Relaxed structures: Ba2TiSnO6

One point defect at a time was put into Ba2TiSnO6: O vacancy (next to 1 Ti); Ba vacancy. The perfect cell has 30 atoms. Its lattice was held, and the atoms relaxed.

A neutral Ba vacancy in Ba2TiSnO6 (Amm2), 30-atom cell, spin-polarized, relaxed in PBEsol (VASP):
29
Lattice="-5.8152 0 -0.0119 0.0165 0 -8.0599 2.9076 -8.6855 0.0059" pbc="T T T"
Sn -2.932 -5.837 -6.064
Sn -0.025 -2.849 -6.059
Sn -2.931 0 -6.078
O -1.483 -4.348 -6.047
O 1.425 -4.338 -6.041
O -1.419 -7.189 -5.936
O 1.374 -7.196 -5.936
O -4.326 -1.497 -5.942
O -1.533 -1.49 -5.942
O -2.982 -5.792 -3.951
Ba -0.007 -5.753 -3.962
Ba -2.915 -2.932 -3.968
Ba -5.793 0 -3.972
O -0.075 -2.894 -3.945
O -2.948 0 -3.941
O -1.496 -7.173 -2.035
O 1.367 -7.248 -2.037
Ti -2.791 -5.892 -1.969
O -1.618 -4.412 -1.994
O 1.29 -4.274 -1.988
Ti 0.116 -2.793 -1.963
O -4.403 -1.513 -2.041
O -1.54 -1.437 -2.043
Ti -2.734 0 -1.957
O -2.993 -5.738 -0.069
O -0.086 -2.948 -0.063
O -2.949 0 -0.085
Ba -0.01 -5.825 -0.031
Ba -2.917 -2.86 -0.037
